Relaxed structures: ZrPdIn5

One point defect at a time was put into ZrPdIn5: Pd vacancy; Zr-on-Pd antisite; In interstitial. The perfect cell has 28 atoms. Its lattice was held, and the atoms relaxed.

ZrPdIn5 (P4/mmm), relaxed in PBEsol:
{"group": "P4/mmm", "cell": {"a": 4.611, "c": 7.127}, "sites": [["In", "1c", 0.5, 0.5, 0], ["In", "4i", 0, 0.5, 0.2895], ["Pd", "1b", 0, 0, 0.5], ["Zr", "1a", 0, 0, 0]]}

ZrPdIn5 (P4/mmm), relaxed in r2SCAN+SOC:
{"group": "P4/mmm", "cell": {"a": 4.647, "c": 7.172}, "sites": [["In", "1c", 0.5, 0.5, 0], ["In", "4i", 0, 0.5, 0.2899], ["Pd", "1b", 0, 0, 0.5], ["Zr", "1a", 0, 0, 0]]}

A neutral Pd vacancy in ZrPdIn5 (P4/mmm), 28-atom cell, relaxed in r2SCAN:
{"group": "I4/mmm", "cell": {"a": 9.304, "c": 14.336}, "sites": [["In", "8f", 0.25, 0.25, 0.25], ["In", "16n", 0, 0.2394, 0.1004], ["In", "16n", 0, 0.2524, 0.3945], ["Pd", "2b", 0, 0, 0.5], ["Pd", "4c", 0, 0.5, 0], ["Zr", "4d", 0, 0.5, 0.25], ["Zr", "4e", 0, 0, 0.2515]]}

A neutral Pd vacancy in ZrPdIn5 (P4/mmm), 28-atom cell, relaxed in PBEsol:
{"group": "I4/mmm", "cell": {"a": 9.221, "c": 14.253}, "sites": [["In", "8f", 0.25, 0.25, 0.25], ["In", "16n", 0, 0.2391, 0.1007], ["In", "16n", 0, 0.2524, 0.3944], ["Pd", "2b", 0, 0, 0.5], ["Pd", "4c", 0, 0.5, 0], ["Zr", "4d", 0, 0.5, 0.25], ["Zr", "4e", 0, 0, 0.2521]]}

A neutral Pd vacancy in ZrPdIn5 (P4/mmm), 28-atom cell, relaxed in r2SCAN+SOC:
{"group": "I4/mmm", "cell": {"a": 9.295, "c": 14.343}, "sites": [["In", "8f", 0.25, 0.25, 0.25], ["In", "16n", 0, 0.2393, 0.1003], ["In", "16n", 0, 0.2524, 0.3945], ["Pd", "2b", 0, 0, 0.5], ["Pd", "4c", 0, 0.5, 0], ["Zr", "4d", 0, 0.5, 0.25], ["Zr", "4e", 0, 0, 0.2514]]}

A neutral Zr-on-Pd antisite in ZrPdIn5 (P4/mmm), 28-atom cell, relaxed in r2SCAN:
{"group": "I4/mmm", "cell": {"a": 9.304, "c": 14.336}, "sites": [["In", "8f", 0.25, 0.25, 0.25], ["In", "16n", 0, 0.2506, 0.3957], ["In", "16n", 0, 0.256, 0.1085], ["Pd", "2b", 0, 0, 0.5], ["Pd", "4c", 0, 0.5, 0], ["Zr", "2a", 0, 0, 0], ["Zr", "4d", 0, 0.5, 0.25], ["Zr", "4e", 0, 0, 0.2569]]}

A neutral Zr-on-Pd antisite in ZrPdIn5 (P4/mmm), 28-atom cell, relaxed in PBEsol:
{"group": "I4/mmm", "cell": {"a": 9.221, "c": 14.253}, "sites": [["In", "8f", 0.25, 0.25, 0.25], ["In", "16n", 0, 0.2505, 0.3954], ["In", "16n", 0, 0.2559, 0.1084], ["Pd", "2b", 0, 0, 0.5], ["Pd", "4c", 0, 0.5, 0], ["Zr", "2a", 0, 0, 0], ["Zr", "4d", 0, 0.5, 0.25], ["Zr", "4e", 0, 0, 0.2554]]}

A neutral Zr-on-Pd antisite in ZrPdIn5 (P4/mmm), 28-atom cell, relaxed in r2SCAN+SOC:
{"group": "I4/mmm", "cell": {"a": 9.295, "c": 14.343}, "sites": [["In", "8f", 0.25, 0.25, 0.25], ["In", "16n", 0, 0.2506, 0.3958], ["In", "16n", 0, 0.2559, 0.1086], ["Pd", "2b", 0, 0, 0.5], ["Pd", "4c", 0, 0.5, 0], ["Zr", "2a", 0, 0, 0], ["Zr", "4d", 0, 0.5, 0.25], ["Zr", "4e", 0, 0, 0.2574]]}

A neutral In interstitial in ZrPdIn5 (P4/mmm), 28-atom cell, relaxed in r2SCAN:
{"group": "I4/mmm", "cell": {"a": 9.304, "c": 14.336}, "sites": [["In", "2b", 0, 0, 0.5], ["In", "4d", 0, 0.5, 0.25], ["In", "4e", 0, 0, 0.2632], ["In", "16n", 0, 0.243, 0.1064], ["In", "16n", 0, 0.2715, 0.3933], ["Pd", "8h", 0.2474, 0.2474, 0], ["Zr", "8f", 0.25, 0.25, 0.25]]}

A neutral In interstitial in ZrPdIn5 (P4/mmm), 28-atom cell, relaxed in PBEsol:
{"group": "I4/mmm", "cell": {"a": 9.221, "c": 14.253}, "sites": [["In", "2b", 0, 0, 0.5], ["In", "4d", 0, 0.5, 0.25], ["In", "4e", 0, 0, 0.2641], ["In", "16n", 0, 0.2416, 0.1065], ["In", "16n", 0, 0.2733, 0.393], ["Pd", "8h", 0.2486, 0.2486, 0], ["Zr", "8f", 0.25, 0.25, 0.25]]}

A neutral In interstitial in ZrPdIn5 (P4/mmm), 28-atom cell, relaxed in r2SCAN+SOC:
{"group": "I4/mmm", "cell": {"a": 9.295, "c": 14.343}, "sites": [["In", "2b", 0, 0, 0.5], ["In", "4d", 0, 0.5, 0.25], ["In", "4e", 0, 0, 0.2635], ["In", "16n", 0, 0.243, 0.1064], ["In", "16n", 0, 0.2716, 0.3934], ["Pd", "8h", 0.2472, 0.2472, 0], ["Zr", "8f", 0.25, 0.25, 0.25]]}
